Relaxed structures: CdZrH6

In CdZrH6, every Cd atom was replaced by Mg, Zn or Hg. Each began in the structure of CdZrH6, and the atoms and the lattice relaxed within its symmetry.

CdZrH6 (R-3m), unstable to distortion according to a learned potential, relaxed in PBEsol (GPAW) (doubtful):
{"group": "R-3m", "cell": {"a": 3.366, "c": 18.027}, "sites": [["Cd", "3a", 0, 0, 0], ["H", "6c", 0, 0, 0.114], ["H", "6c", 0, 0, 0.2145], ["H", "6c", 0, 0, 0.3812], ["Zr", "3b", 0, 0, 0.5]]}

MgZrH6 (R-3m), held on the lattice of CdZrH6, relaxed in PBEsol (GPAW):
{"group": "R-3m", "cell": {"a": 3.366, "c": 18.027}, "sites": [["H", "6c", 0, 0, 0.114], ["H", "6c", 0, 0, 0.2193], ["H", "6c", 0, 0, 0.3784], ["Mg", "3a", 0, 0, 0], ["Zr", "3b", 0, 0, 0.5]]}
